Crystal record: Mn2Sn4O9F2 (C2/m)

The starting structure is that of Pb2Ti4O9F2 (C2/m), with Pb replaced by Mn, and Ti replaced by Sn.

Method
VASP relaxed the atoms and the lattice in PBE+U, with PBE PAW potentials (O, F, Mn_pv, Sn_d), a 520 eV cutoff, Gaussian smearing of 0.05 eV, U = 3.9 eV on Mn d and 6×6×6 k-points along the computed cell's own vectors. r2SCAN was run once at that geometry, with no U, from the same starting spins. The spins are collinear and spin–orbit coupling is left out, so no moment has an orbital part. An atom's moment is the part within a sphere round it, so the atoms' moments needn't add up to the cell's. In a test, such moments on V to Ni lay typically 0.2 to 0.4 μB from measured ordered moments. In a test, a search of spin orders like the one below ended with antiparallel spins for three in four known antiferromagnets, and with parallel ones for seven in eight ferromagnets.

Computing times, on virtual CPUs of a shared Intel Xeon server
Method | k-points | Work | Runs | Total CPU time
PBE+U (VASP) | 6×6×6 | 1 cell of 17 atoms, relaxed | 6 | 6 h
r2SCAN (VASP) | 6×6×6 | 1 cell of 17 atoms, fixed geometry | 1 | 3.2 h
A total includes any relaxation, mostly from another method's geometry, and further runs for band edges, spin states, other properties or references, whose cells and meshes can differ.

A machine-learned potential finds that the relaxed structure, once disturbed, distorts and gains about 63 meV per atom or more. The atoms moved far, or the cell changed much in shape, as it relaxed. So its bonds may not be those of the starting structure. The PBE+U formation energy is against the pure elements, each relaxed by the same method but with no U on Mn. It includes the fitted corrections of Wang et al. (2021) that the Materials Project uses: −0.687 eV for each O, −0.462 eV for each F and −1.668 eV for each Mn. In a test on known compounds, such values lay typically 0.05 eV per atom from measured enthalpies, and over 0.18 in one case of ten. It doesn't show whether the crystal is stable against other compounds.

Results
Net spin moment of the 17-atom cell: PBE+U gives 10.00 μB, r2SCAN gives 10.00 μB
Formation energy: PBE+U gives −2.039 eV/atom
Volume: PBE+U gives 14.33 Å³ per atom

In PBE+U the state given has parallel spins, and a gap at the computed k-points. Its spins started with sizes of 5 μB on Mn. The crystal was first relaxed from a start with parallel spins, and one other pattern of signs was then tried at that geometry. The first state is the one given. The other had antiparallel spins that cancel, and lay within 1 meV per atom of Mn of it, above or below. So small a difference leaves the true order open. The relaxation kept the symmetry of the atoms and their starting spins. Any distortions of under 0.02 Å were then averaged out.

Structure
The crystal is monoclinic (C2/m). Its 17-atom cell in POSCAR format:
Mn2Sn4O9F2
1.0
0 -3.877 0
-7.9767 1.9385 -0.4015
-0.7055 1.9385 -7.914
O F Mn Sn
9 2 2 4
Direct
0.2084 0.1868 0.2299
0.7916 0.8132 0.7701
0.8468 0.3116 0.3821
0.1532 0.6884 0.6179
0.5 0 0
0.442 0.5559 0.3281
0.558 0.4441 0.6719
0.6408 0.9082 0.3734
0.3592 0.0918 0.6266
0.6936 0.3688 0.0184
0.3064 0.6312 0.9816
0.1298 0.4505 0.8091
0.8702 0.5495 0.1909
0.6561 0.109 0.2032
0.3439 0.891 0.7968
0.6165 0.7014 0.5317
0.3835 0.2987 0.4683

Spin moments in μB, in the same order of atoms:
PBE+U: 0.00 0.00 0.02 0.02 0.00 0.01 0.01 0.00 0.00 0.03 0.03 4.66 4.66 0.00 0.00 0.01 0.01
r2SCAN: 0.00 0.00 0.03 0.03 0.00 0.04 0.04 0.00 0.00 0.04 0.04 4.60 4.60 0.00 0.00 0.01 0.01